CuMoSe4 (P1)

This crystal was modelled from CuMoO4 (P-1) by replacing O by Se, then rearranging the Cu and Mo atoms into a pattern of space group P1.

The DFT code relaxed the cell in PBEsol, with the DFT code's soft PAW datasets, plane waves to 420 eV, Gaussian smearing of 0.1 eV. That geometry also served for the hybrid HSE06.

Computing times, on virtual CPUs of a shared AMD EPYC server
Method | k-points | One run
PBEsol | 4×4×4 | 3.8 min on 2 CPUs
r2SCAN | 4×4×4 | 1.7 min on 4 CPUs
HSE06 | 4×4×4 | 3.1 min on 16 CPUs
One run is the wall time to compute the 24-atom cell from scratch, at fixed geometry with those k-points, plus any analysis of its bands, orbitals and charges, which differs between methods.

HSE06 tends to make a metal's bands too wide and its moments too large, so a GGA is often nearer to measurement. The density of states is a broadened average over interpolated bands, and can be 20% or more from the value at the Fermi level itself. The k-mesh alone can make changes of about 3% in the density of states, so its trend here is hardly resolved.

The crystal is triclinic (P1). Its primitive cell in fractional coordinates:
a, b, c = 8.279, 8.103, 8.917 Å; α, β, γ = 69.65°, 64.94°, 101.22°
Se 0.1106 0.1679 0.396
Se 0.6372 0.7119 0.3714
Se 0.3828 0.3466 0.6084
Se 0.8614 0.7984 0.5853
Se 0.7816 0.333 0.606
Se 0.2694 0.853 0.6192
Se 0.7176 0.1824 0.4035
Se 0.2185 0.6558 0.3988
Se 0.9064 0.97 0.8829
Se 0.416 0.4518 0.9073
Se 0.575 0.5236 0.1116
Se 0.0952 0.0333 0.0824
Se 0.0816 0.6237 0.095
Se 0.5715 0.1265 0.134
Se 0.4441 0.8623 0.9008
Se 0.9588 0.3835 0.8887
Cu 0.9454 0.6923 0.353
Cu 0.5567 0.8085 0.6255
Cu 0.4665 0.1536 0.9179
Cu 0.9127 0.6828 0.8412
Mo 0.4048 0.2002 0.4078
Mo 0.0799 0.2978 0.6144
Mo 0.0541 0.3071 0.1256
Mo 0.5523 0.8338 0.1234

In PBEsol another ordering, of space group P-1, lies 31 meV/atom lower.

Formation energy (eV/atom): PBEsol gives −0.184
Volume per atom (Å³): PBEsol gives 19.38
Density of states within 0.4 eV of E_F (states/eV per atom): PBEsol gives 0.56, HSE06 gives 0.40

It has no band gap in PBEsol, and the states at the Fermi level are mainly Se p and Mo d. It has none in HSE06 either.